Relaxed structures: VTa4NbC6

One point defect at a time was put into VTa4NbC6: Nb vacancy; Ta vacancy (site 1 of 4). The perfect cell has 48 atoms. Its lattice was held, and the atoms relaxed.

A neutral Nb vacancy in VTa4NbC6 (P3m1), 48-atom cell, relaxed in r2SCAN:
{"group": "P3m1", "cell": {"a": 6.264, "c": 15.254}, "sites": [["C", "1a", 0, 0, 0.4179], ["C", "1a", 0, 0, 0.9124], ["C", "1b", "1/3", "2/3", 0.078], ["C", "1b", "1/3", "2/3", 0.5883], ["C", "1c", "2/3", "1/3", 0.2489], ["C", "1c", "2/3", "1/3", 0.7569], ["C", "3d", 0.0052, 0.5026, 0.9097], ["C", "3d", 0.1663, 0.3326, 0.7566], ["C", "3d", 0.1696, 0.3392, 0.2508], ["C", "3d", 0.3352, 0.1676, 0.5886], ["C", "3d", 0.3423, 0.1711, 0.0754], ["C", "3d", 0.5009, 0.0019, 0.4179], ["Nb", "3d", 0.5004, 0.0008, 0.1636], ["Ta", "1a", 0, 0, 0.6725], ["Ta", "1b", "1/3", "2/3", 0.3384], ["Ta", "1c", "2/3", "1/3", 0.5004], ["Ta", "1c", "2/3", "1/3", 0.9835], ["Ta", "3d", 0.0021, 0.5011, 0.6759], ["Ta", "3d", 0.1629, 0.3257, 0.9979], ["Ta", "3d", 0.1666, 0.3332, 0.5029], ["Ta", "3d", 0.3272, 0.1636, 0.3291], ["V", "1b", "1/3", "2/3", 0.8389], ["V", "3d", 0.3115, 0.1557, 0.8317]]}

A neutral Nb vacancy in VTa4NbC6 (P3m1), 48-atom cell, relaxed in PBEsol:
{"group": "P3m1", "cell": {"a": 6.228, "c": 15.163}, "sites": [["C", "1a", 0, 0, 0.4177], ["C", "1a", 0, 0, 0.9116], ["C", "1b", "1/3", "2/3", 0.0778], ["C", "1b", "1/3", "2/3", 0.5886], ["C", "1c", "2/3", "1/3", 0.2485], ["C", "1c", "2/3", "1/3", 0.7585], ["C", "3d", 0.0039, 0.5019, 0.9091], ["C", "3d", 0.1667, 0.3333, 0.7575], ["C", "3d", 0.1688, 0.3375, 0.2497], ["C", "3d", 0.3352, 0.1676, 0.5889], ["C", "3d", 0.3405, 0.1703, 0.0761], ["C", "3d", 0.5007, 0.0015, 0.4177], ["Nb", "3d", 0.5003, 0.0005, 0.1634], ["Ta", "1a", 0, 0, 0.6734], ["Ta", "1b", "1/3", "2/3", 0.3374], ["Ta", "1c", "2/3", "1/3", 0.5007], ["Ta", "1c", "2/3", "1/3", 0.9852], ["Ta", "3d", 0.0018, 0.5009, 0.6757], ["Ta", "3d", 0.1635, 0.3269, 0.997], ["Ta", "3d", 0.1666, 0.3332, 0.503], ["Ta", "3d", 0.3281, 0.1641, 0.3295], ["V", "1b", "1/3", "2/3", 0.8374], ["V", "3d", 0.3147, 0.1573, 0.8323]]}

A neutral Ta vacancy (site 1 of 4) in VTa4NbC6 (P3m1), 48-atom cell, relaxed in r2SCAN:
{"group": "P3m1", "cell": {"a": 6.264, "c": 15.254}, "sites": [["C", "1a", 0, 0, 0.2481], ["C", "1a", 0, 0, 0.7577], ["C", "1b", "1/3", "2/3", 0.4179], ["C", "1b", "1/3", "2/3", 0.9094], ["C", "1c", "2/3", "1/3", 0.0754], ["C", "1c", "2/3", "1/3", 0.5886], ["C", "3d", 0.1678, 0.3357, 0.5888], ["C", "3d", 0.1708, 0.3416, 0.079], ["C", "3d", 0.3345, 0.1672, 0.4186], ["C", "3d", 0.335, 0.1675, 0.9093], ["C", "3d", 0.5009, 0.0018, 0.2489], ["C", "3d", 0.5017, 0.0033, 0.7573], ["Nb", "1b", "1/3", "2/3", 0.1679], ["Nb", "3d", 0.3266, 0.1633, 0.159], ["Ta", "1a", 0, 0, 0.5023], ["Ta", "1b", "1/3", "2/3", 0.6806], ["Ta", "1c", "2/3", "1/3", 0.3314], ["Ta", "3d", 0.0019, 0.501, 0.5032], ["Ta", "3d", 0.1663, 0.3326, 0.3336], ["Ta", "3d", 0.3285, 0.1643, 0.6738], ["Ta", "3d", 0.5003, 0.0006, 0.9913], ["V", "1c", "2/3", "1/3", 0.8246], ["V", "3d", 0.1535, 0.307, 0.8385]]}

A neutral Ta vacancy (site 1 of 4) in VTa4NbC6 (P3m1), 48-atom cell, relaxed in PBEsol:
{"group": "P3m1", "cell": {"a": 6.228, "c": 15.163}, "sites": [["C", "1a", 0, 0, 0.2476], ["C", "1a", 0, 0, 0.7584], ["C", "1b", "1/3", "2/3", 0.4179], ["C", "1b", "1/3", "2/3", 0.9082], ["C", "1c", "2/3", "1/3", 0.0755], ["C", "1c", "2/3", "1/3", 0.589], ["C", "3d", 0.1678, 0.3356, 0.5892], ["C", "3d", 0.1697, 0.3395, 0.0782], ["C", "3d", 0.3334, 0.1667, 0.9094], ["C", "3d", 0.3344, 0.1672, 0.4185], ["C", "3d", 0.5007, 0.0014, 0.2483], ["C", "3d", 0.5012, 0.0025, 0.7586], ["Nb", "1b", "1/3", "2/3", 0.1669], ["Nb", "3d", 0.3277, 0.1638, 0.1593], ["Ta", "1a", 0, 0, 0.5028], ["Ta", "1b", "1/3", "2/3", 0.6799], ["Ta", "1c", "2/3", "1/3", 0.3314], ["Ta", "3d", 0.0016, 0.5008, 0.5032], ["Ta", "3d", 0.1664, 0.3329, 0.3333], ["Ta", "3d", 0.3294, 0.1647, 0.6743], ["Ta", "3d", 0.5002, 0.0005, 0.9914], ["V", "1c", "2/3", "1/3", 0.8262], ["V", "3d", 0.1552, 0.3103, 0.8376]]}
